Relaxed structures: In3GaN4

In In3GaN4, every Ga atom was replaced by B, Al or Sc. Each began in the structure of In3GaN4, and the atoms and the lattice relaxed within its symmetry.

In3GaN4 (Cm), relaxed in LDA (VASP):
{"group": "Cm", "cell": {"a": 12.566, "b": 3.412, "c": 5.928, "beta": 117.89}, "sites": [["Ga", "2a", 0.0004, 0.5, 0.8382], ["In", "2a", 0.2441, 0, 0.9112], ["In", "2a", 0.255, 0.5, 0.421], ["In", "2a", 0.4991, 0.5, 0.3285], ["N", "2a", 0.176, 0.5, 0.0141], ["N", "2a", 0.1886, 0, 0.5187], ["N", "2a", 0.4375, 0, 0.0836], ["N", "2a", 0.4494, 0.5, 0.6348]]}

In3GaN4 (Cm), relaxed in PBE (SIESTA):
{"group": "Cm", "cell": {"a": 12.906, "b": 3.511, "c": 6.095, "beta": 117.89}, "sites": [["Ga", "2a", 0.0005, 0.5, 0.8389], ["In", "2a", 0.2433, 0, 0.9102], ["In", "2a", 0.2553, 0.5, 0.4219], ["In", "2a", 0.4991, 0.5, 0.3276], ["N", "2a", 0.1764, 0.5, 0.015], ["N", "2a", 0.1888, 0, 0.5185], ["N", "2a", 0.4371, 0, 0.0838], ["N", "2a", 0.4496, 0.5, 0.6342]]}

In3BN4 (Cm), unstable to distortion according to a learned potential, relaxed in PBE (SIESTA):
{"group": "Cm", "cell": {"a": 12.066, "b": 3.435, "c": 5.812, "beta": 115.79}, "sites": [["B", "2a", 0.0101, 0.5, 0.8782], ["In", "2a", 0.227, 0, 0.8948], ["In", "2a", 0.2697, 0.5, 0.4369], ["In", "2a", 0.4968, 0.5, 0.3095], ["N", "2a", 0.1525, 0.5, 0.0052], ["N", "2a", 0.1894, 0, 0.5077], ["N", "2a", 0.4374, 0, 0.0417], ["N", "2a", 0.4671, 0.5, 0.6759]]}

AlIn3N4 (Cm), relaxed in LDA (VASP):
{"group": "Cm", "cell": {"a": 12.491, "b": 3.391, "c": 5.892, "beta": 117.83}, "sites": [["Al", "2a", 0.0001, 0.5, 0.8373], ["In", "2a", 0.2435, 0, 0.9122], ["In", "2a", 0.2563, 0.5, 0.4214], ["In", "2a", 0.4989, 0.5, 0.3275], ["N", "2a", 0.1722, 0.5, 0.0117], ["N", "2a", 0.1889, 0, 0.519], ["N", "2a", 0.4378, 0, 0.0779], ["N", "2a", 0.4522, 0.5, 0.643]]}

AlIn3N4 (Cm), relaxed in PBE (SIESTA):
{"group": "Cm", "cell": {"a": 12.781, "b": 3.473, "c": 6.035, "beta": 117.79}, "sites": [["Al", "2a", 0.0003, 0.5, 0.8382], ["In", "2a", 0.2422, 0, 0.911], ["In", "2a", 0.2571, 0.5, 0.4226], ["In", "2a", 0.4989, 0.5, 0.3258], ["N", "2a", 0.1715, 0.5, 0.0119], ["N", "2a", 0.1892, 0, 0.5189], ["N", "2a", 0.4374, 0, 0.0759], ["N", "2a", 0.4534, 0.5, 0.6456]]}

ScIn3N4 (Cm), relaxed in LDA (VASP):
{"group": "Cm", "cell": {"a": 12.69, "b": 3.503, "c": 6.048, "beta": 118.37}, "sites": [["In", "2a", 0.247, 0, 0.9167], ["In", "2a", 0.2509, 0.5, 0.417], ["In", "2a", 0.4983, 0.5, 0.3302], ["N", "2a", 0.1834, 0.5, 0.0189], ["N", "2a", 0.1902, 0, 0.5235], ["N", "2a", 0.4395, 0, 0.099], ["N", "2a", 0.4438, 0.5, 0.6158], ["Sc", "2a", 0.497, 0, 0.8288]]}

ScIn3N4 (Cm), relaxed in PBE (SIESTA):
{"group": "Cm", "cell": {"a": 13.022, "b": 3.593, "c": 6.203, "beta": 118.37}, "sites": [["In", "2a", 0.247, 0, 0.9171], ["In", "2a", 0.2513, 0.5, 0.4169], ["In", "2a", 0.4982, 0.5, 0.3305], ["N", "2a", 0.1816, 0.5, 0.0172], ["N", "2a", 0.1903, 0, 0.5234], ["N", "2a", 0.4399, 0, 0.0964], ["N", "2a", 0.4449, 0.5, 0.62], ["Sc", "2a", 0.4969, 0, 0.8284]]}

ScIn3N4 (Cm), held on the lattice of In3GaN4, relaxed in LDA (VASP):
{"group": "Cm", "cell": {"a": 12.566, "b": 3.412, "c": 5.928, "beta": 117.89}, "sites": [["In", "2a", 0.2476, 0, 0.9176], ["In", "2a", 0.2524, 0.5, 0.4184], ["In", "2a", 0.4994, 0.5, 0.3304], ["N", "2a", 0.1825, 0.5, 0.02], ["N", "2a", 0.1892, 0, 0.5235], ["N", "2a", 0.4379, 0, 0.0966], ["N", "2a", 0.4429, 0.5, 0.6137], ["Sc", "2a", 0.4979, 0, 0.8298]]}

ScIn3N4 (Cm), held on the lattice of In3GaN4, relaxed in PBE (SIESTA):
{"group": "Cm", "cell": {"a": 12.905, "b": 3.511, "c": 6.095, "beta": 117.89}, "sites": [["In", "2a", 0.2478, 0, 0.918], ["In", "2a", 0.2524, 0.5, 0.4174], ["In", "2a", 0.4991, 0.5, 0.3311], ["N", "2a", 0.181, 0.5, 0.0178], ["N", "2a", 0.1895, 0, 0.5235], ["N", "2a", 0.4387, 0, 0.0951], ["N", "2a", 0.4439, 0.5, 0.6179], ["Sc", "2a", 0.4976, 0, 0.8291]]}
